Relaxed structures: Hf2CN

Films of Hf2CN with (11-20) faces were cut to different thicknesses. Each has the bulk's composition, and bare surfaces. Indices refer to the conventional cell of the ordered crystal (R-3m). On the cubic axes of the simpler crystal in which C and N aren't told apart, (11-20) is of the type {110}. The in-plane lattice was held at the bulk's, and all atoms relaxed.

Hf2CN (R-3m), relaxed in r2SCAN (VASP):
{"group": "R-3m", "cell": {"a": 3.239, "c": 31.678}, "sites": [["C", "6c", 0, 0, 0.1235], ["Hf", "3a", 0, 0, 0], ["Hf", "3b", 0, 0, 0.5], ["Hf", "6c", 0, 0, 0.2494], ["N", "6c", 0, 0, 0.3732]]}

The (11-20) surface of Hf2CN (R-3m), 4.8 Å film, relaxed in r2SCAN (VASP):
24
Lattice="10.7236 0.0013 0 -0.9788 5.5235 0 0 0 16.2219" pbc="T T F"
C 9.338 0.752 6.496
C 6.258 2.011 6.496
Hf 2.436 1.381 6.606
Hf -0.489 2.804 6.59
N 3.326 3.384 6.627
Hf 7.309 4.144 6.581
N 0.567 4.902 6.627
Hf 4.382 5.482 6.59
Hf 10.704 0.044 8.111
N 3.88 0.66 8.111
Hf 7.798 1.382 8.111
N 0.992 2.102 8.111
Hf 4.892 2.719 8.111
C 8.79 3.472 8.111
Hf 1.947 4.143 8.111
C 5.827 4.815 8.111
Hf 2.436 1.381 9.616
Hf -0.489 2.804 9.632
N 3.326 3.384 9.595
Hf 7.309 4.144 9.641
N 0.567 4.902 9.595
Hf 4.382 5.482 9.632
C 9.338 0.752 9.726
C 6.258 2.011 9.726

The (11-20) surface of Hf2CN (R-3m), 4.8 Å film, relaxed in PBEsol (Quantum ESPRESSO):
24
Lattice="10.674 0.0001 0 -0.9748 5.5013 0 0 0 16.2219" pbc="T T F"
C 9.278 0.736 6.497
C 6.246 2.015 6.497
Hf 2.425 1.375 6.621
Hf -0.476 2.822 6.597
N 3.33 3.389 6.61
Hf 7.274 4.126 6.578
N 0.545 4.863 6.61
Hf 4.351 5.43 6.597
Hf 10.657 0.051 8.111
N 3.866 0.655 8.111
Hf 7.762 1.375 8.111
N 0.983 2.096 8.111
Hf 4.866 2.699 8.111
C 8.747 3.463 8.111
Hf 1.937 4.126 8.111
C 5.802 4.789 8.111
Hf 2.425 1.375 9.601
Hf -0.476 2.822 9.625
N 3.33 3.389 9.611
Hf 7.274 4.126 9.644
N 0.545 4.863 9.611
Hf 4.351 5.43 9.625
C 9.278 0.736 9.725
C 6.246 2.015 9.725

The (11-20) surface of Hf2CN (R-3m), 6.4 Å film, relaxed in r2SCAN (VASP):
32
Lattice="10.7236 0.0013 0 -0.9788 5.5235 0 0 0 17.8328" pbc="T T F"
Hf 2.436 1.381 6.424
Hf 5.252 0.057 6.62
C 9.338 0.708 6.557
C 6.258 2.056 6.557
Hf -0.38 2.705 6.62
Hf 7.309 4.144 6.605
N 3.313 3.42 6.67
N 0.581 4.866 6.67
Hf 7.798 1.382 7.983
Hf 4.859 2.785 7.997
C 8.811 3.447 7.988
C 5.806 4.84 7.988
Hf -0.965 5.501 7.997
N 3.876 0.67 8.096
N 0.996 2.093 8.096
Hf 1.947 4.143 8.079
N 3.387 3.432 9.737
N 0.507 4.854 9.737
Hf 5.348 0.023 9.836
C 9.301 0.686 9.845
Hf 2.436 1.381 9.754
C 6.295 2.078 9.845
Hf -0.476 2.739 9.836
Hf 7.309 4.144 9.85
N 3.802 0.658 11.163
Hf 7.798 1.382 11.228
N 1.07 2.104 11.163
Hf 4.763 2.819 11.213
Hf -0.869 5.467 11.213
C 8.849 3.469 11.275
C 5.769 4.818 11.275
Hf 1.947 4.143 11.408

The (11-20) surface of Hf2CN (R-3m), 6.4 Å film, relaxed in PBEsol (Quantum ESPRESSO):
32
Lattice="10.674 0.0001 0 -0.9748 5.5013 0 0 0 17.8328" pbc="T T F"
C 9.284 0.719 6.533
C 6.24 2.032 6.533
Hf 2.425 1.375 6.636
N 3.317 3.402 6.637
Hf 7.274 4.126 6.61
N 0.557 4.85 6.637
Hf -0.442 2.769 6.654
Hf 4.316 5.483 6.654
Hf -0.002 0.019 8.012
Hf 7.762 1.375 8.003
Hf 4.852 2.731 8.012
C 8.753 3.45 8.031
C 5.796 4.803 8.031
N 3.865 0.664 8.067
N 0.984 2.087 8.067
Hf 1.937 4.126 8.061
C 9.24 0.699 9.802
Hf 2.425 1.375 9.772
C 6.283 2.052 9.802
Hf -0.49 2.77 9.821
N 3.378 3.414 9.765
Hf 7.274 4.126 9.829
N 0.497 4.838 9.765
Hf 4.364 5.482 9.821
Hf 0.046 0.018 11.179
N 3.805 0.652 11.195
Hf 7.762 1.375 11.223
N 1.045 2.099 11.195
Hf 4.804 2.733 11.179
Hf 1.937 4.126 11.197
C 8.796 3.47 11.3
C 5.752 4.783 11.3

The (11-20) surface of Hf2CN (R-3m), 8.1 Å film, relaxed in r2SCAN (VASP):
40
Lattice="10.7236 0.0013 0 -0.9788 5.5235 0 0 0 19.4438" pbc="T T F"
C 9.349 0.726 6.49
C 6.247 2.038 6.49
Hf 5.329 0.024 6.611
Hf 2.436 1.381 6.619
Hf -0.457 2.738 6.611
Hf 7.309 4.144 6.582
N 3.319 3.397 6.667
N 0.574 4.889 6.667
Hf 10.688 0.009 8.04
Hf 7.798 1.382 8.041
Hf 4.908 2.755 8.04
C 8.8 3.455 8.022
Hf 1.947 4.143 8.038
C 5.817 4.832 8.022
N 3.861 0.681 8.077
N 1.011 2.082 8.077
Hf 5.382 0.004 9.722
C 9.292 0.707 9.722
Hf 2.436 1.381 9.722
C 6.304 2.057 9.722
Hf 10.214 2.759 9.722
N 3.354 3.427 9.722
Hf 7.309 4.144 9.722
N 0.54 4.859 9.722
Hf 10.688 0.009 11.404
N 3.861 0.681 11.367
Hf 7.798 1.382 11.403
N 1.011 2.082 11.367
Hf 4.908 2.755 11.404
C 8.8 3.455 11.422
Hf 1.947 4.143 11.406
C 5.817 4.832 11.422
Hf 5.329 0.024 12.833
Hf 2.436 1.381 12.825
Hf -0.457 2.738 12.833
N 3.319 3.397 12.777
N 0.574 4.889 12.777
Hf 7.309 4.144 12.862
C 9.349 0.726 12.954
C 6.247 2.038 12.954

The (11-20) surface of Hf2CN (R-3m), 8.1 Å film, relaxed in PBEsol (Quantum ESPRESSO):
40
Lattice="10.674 0.0001 0 -0.9748 5.5013 0 0 0 19.4438" pbc="T T F"
C 9.3 0.726 6.494
C 6.223 2.025 6.494
Hf -0.46 2.755 6.629
Hf 7.274 4.126 6.587
Hf 4.335 5.497 6.629
Hf 2.425 1.375 6.658
N 3.31 3.389 6.659
N 0.565 4.863 6.659
C 8.751 3.446 8.038
C 5.798 4.806 8.038
Hf 10.641 0.017 8.058
N 3.854 0.674 8.082
Hf 7.762 1.375 8.052
N 0.996 2.076 8.082
Hf 4.882 2.733 8.058
Hf 1.937 4.126 8.06
C 9.239 0.703 9.722
Hf 2.425 1.375 9.722
C 6.285 2.047 9.722
Hf 10.176 2.759 9.722
N 3.357 3.417 9.722
Hf 7.274 4.126 9.722
N 0.518 4.835 9.722
Hf 4.372 5.493 9.722
Hf 10.641 0.017 11.386
N 3.854 0.674 11.362
Hf 7.762 1.375 11.392
N 0.996 2.076 11.362
Hf 4.882 2.733 11.386
C 8.751 3.446 11.406
Hf 1.937 4.126 11.384
C 5.798 4.806 11.406
Hf 2.425 1.375 12.786
Hf -0.46 2.755 12.815
N 3.31 3.389 12.785
N 0.565 4.863 12.785
Hf 4.335 5.497 12.815
C 9.3 0.726 12.95
C 6.223 2.025 12.95
Hf 7.274 4.126 12.856
